Relaxed structures: Bi2O2S

Films of Bi2O2S with (001) faces were cut to different thicknesses. Each has the bulk's composition, and bare surfaces. The in-plane lattice was held at the bulk's, and all atoms relaxed.

The (001) surface of Bi2O2S (Pnnm), 5.7 Å film, relaxed in HSE06:
15
Lattice="3.9165 0 0 0 11.9256 0 0 0 16.8192" pbc="T T F"
O 2.513 3.165 6.312
O 1.404 8.761 6.312
Bi 0.682 4.111 6.563
Bi 3.234 7.815 6.563
S 0 0 6.652
Bi 2.723 1.489 8.41
O 0.419 3.124 8.41
S 1.958 5.963 8.41
O 3.497 8.802 8.41
Bi 1.193 10.437 8.41
S 0 0 10.167
Bi 0.682 4.111 10.256
Bi 3.234 7.815 10.256
O 2.513 3.165 10.507
O 1.404 8.761 10.507

The (001) surface of Bi2O2S (Pnnm), 5.7 Å film, relaxed in PBEsol:
15
Lattice="3.8224 0 0 0 11.9067 0 0 0 16.8192" pbc="T T F"
O 2.335 3.117 6.293
O 1.487 8.79 6.293
Bi 0.491 4.151 6.554
Bi 3.331 7.755 6.554
S 0 0 6.679
Bi 2.492 1.515 8.41
O 0.319 3.136 8.41
S 1.911 5.953 8.41
O 3.504 8.771 8.41
Bi 1.33 10.392 8.41
S 0 0 10.14
Bi 0.491 4.151 10.265
Bi 3.331 7.755 10.265
O 2.335 3.117 10.526
O 1.487 8.79 10.526

The (001) surface of Bi2O2S (Pnnm), 5.7 Å film, relaxed in r2SCAN:
15
Lattice="3.9215 0 0 0 11.9629 0 0 0 16.8192" pbc="T T F"
O 2.514 3.154 6.319
O 1.408 8.809 6.319
S 0 0 6.641
Bi 0.675 4.122 6.555
Bi 3.247 7.841 6.555
Bi 2.705 1.493 8.41
O 0.417 3.131 8.41
S 1.961 5.981 8.41
O 3.505 8.832 8.41
Bi 1.217 10.47 8.41
S 0 0 10.178
Bi 0.675 4.122 10.264
Bi 3.247 7.841 10.264
O 2.514 3.154 10.5
O 1.408 8.809 10.5

The (001) surface of Bi2O2S (Pnnm), 7.6 Å film, relaxed in HSE06:
20
Lattice="3.9165 0 0 0 11.9256 0 0 0 18.7287" pbc="T T F"
O 1.958 2.878 6.329
O 1.958 9.047 6.329
Bi 0 4.066 6.416
Bi 0 7.859 6.416
S 0 0 6.97
S 1.958 5.963 7.452
Bi 1.958 1.738 8.113
Bi 1.958 10.188 8.113
O 0 3.106 8.25
O 0 8.82 8.25
O 1.958 2.857 10.479
O 1.958 9.069 10.479
Bi 0 4.225 10.616
Bi 0 7.701 10.616
S 0 0 11.277
S 1.958 5.963 11.759
Bi 1.958 1.896 12.313
Bi 1.958 10.029 12.313
O 0 3.084 12.4
O 0 8.841 12.4

The (001) surface of Bi2O2S (Pnnm), 7.6 Å film, relaxed in PBEsol:
20
Lattice="3.8224 0 0 0 11.9067 0 0 0 18.7287" pbc="T T F"
O 1.911 2.886 6.315
O 1.911 9.02 6.315
Bi 0 4.118 6.462
Bi 0 7.789 6.462
S 0 0 6.92
S 1.911 5.953 7.668
Bi 1.911 1.71 8.14
Bi 1.911 10.197 8.14
O 0 3.113 8.298
O 0 8.794 8.298
O 1.911 2.84 10.431
O 1.911 9.067 10.431
Bi 0 4.244 10.588
Bi 0 7.663 10.588
S 0 0 11.06
S 1.911 5.953 11.809
Bi 1.911 1.836 12.266
Bi 1.911 10.071 12.266
O 0 3.067 12.414
O 0 8.84 12.414

The (001) surface of Bi2O2S (Pnnm), 7.6 Å film, relaxed in r2SCAN:
20
Lattice="3.9215 0 0 0 11.9629 0 0 0 18.7287" pbc="T T F"
O 1.961 2.901 6.349
O 1.961 9.062 6.349
Bi 0 4.091 6.448
Bi 0 7.872 6.448
S 0 0 6.95
S 1.961 5.981 7.556
Bi 1.961 1.728 8.137
Bi 1.961 10.235 8.137
O 0 3.104 8.281
O 0 8.859 8.281
O 1.961 2.878 10.448
O 1.961 9.085 10.448
Bi 0 4.254 10.592
Bi 0 7.709 10.592
S 0 0 11.172
S 1.961 5.981 11.779
Bi 1.961 1.891 12.28
Bi 1.961 10.072 12.28
O 0 3.081 12.38
O 0 8.882 12.38

The (001) surface of Bi2O2S (Pnnm), 9.5 Å film, relaxed in HSE06:
25
Lattice="3.9165 0 0 0 11.9256 0 0 0 20.6383" pbc="T T F"
O 2.338 2.92 6.418
O 1.579 9.006 6.418
Bi 0.583 4.049 6.517
Bi 3.334 7.877 6.517
S 0 0 6.69
S 1.958 5.963 7.888
Bi 2.522 1.59 8.239
Bi 1.394 10.335 8.239
O 0.299 3.085 8.365
O 3.617 8.84 8.365
S 0 0 10.319
O 2.326 3.152 10.319
Bi 0.394 4.149 10.319
Bi 3.523 7.777 10.319
O 1.591 8.773 10.319
O 0.299 3.085 12.273
O 3.617 8.84 12.273
Bi 2.522 1.59 12.399
Bi 1.394 10.335 12.399
S 1.958 5.963 12.75
S 0 0 13.948
Bi 0.583 4.049 14.121
Bi 3.334 7.877 14.121
O 2.338 2.92 14.22
O 1.579 9.006 14.22

The (001) surface of Bi2O2S (Pnnm), 9.5 Å film, relaxed in PBEsol:
25
Lattice="3.8224 0 0 0 11.9067 0 0 0 20.6383" pbc="T T F"
O 2.006 2.931 6.391
O 1.816 8.975 6.391
Bi 0.141 4.097 6.535
Bi 3.681 7.81 6.535
S 0 0 6.818
S 1.911 5.953 7.899
Bi 2.054 1.602 8.264
Bi 1.768 10.304 8.264
O 0.074 3.099 8.384
O 3.749 8.807 8.384
S 0 0 10.319
O 2.004 3.1 10.319
Bi 0.097 4.198 10.319
Bi 3.725 7.709 10.319
O 1.819 8.807 10.319
O 0.074 3.099 12.255
O 3.749 8.807 12.255
Bi 2.054 1.602 12.374
Bi 1.768 10.304 12.374
S 1.911 5.953 12.74
S 0 0 13.82
Bi 0.141 4.097 14.103
Bi 3.681 7.81 14.103
O 2.006 2.931 14.248
O 1.816 8.975 14.248

The (001) surface of Bi2O2S (Pnnm), 9.5 Å film, relaxed in r2SCAN:
25
Lattice="3.9215 0 0 0 11.9629 0 0 0 20.6383" pbc="T T F"
O 2.332 2.934 6.405
O 1.589 9.029 6.405
Bi 0.558 4.068 6.507
Bi 3.364 7.895 6.507
S 0 0 6.682
S 1.961 5.981 7.902
Bi 2.497 1.596 8.237
Bi 1.425 10.367 8.237
O 0.294 3.091 8.362
O 3.628 8.872 8.362
S 0 0 10.319
O 2.316 3.147 10.319
Bi 0.379 4.169 10.319
Bi 3.542 7.794 10.319
O 1.606 8.816 10.319
O 0.294 3.091 12.276
O 3.628 8.872 12.276
Bi 2.497 1.596 12.401
Bi 1.425 10.367 12.401
S 1.961 5.981 12.737
S 0 0 13.956
Bi 0.558 4.068 14.131
Bi 3.364 7.895 14.131
O 2.332 2.934 14.233
O 1.589 9.029 14.233
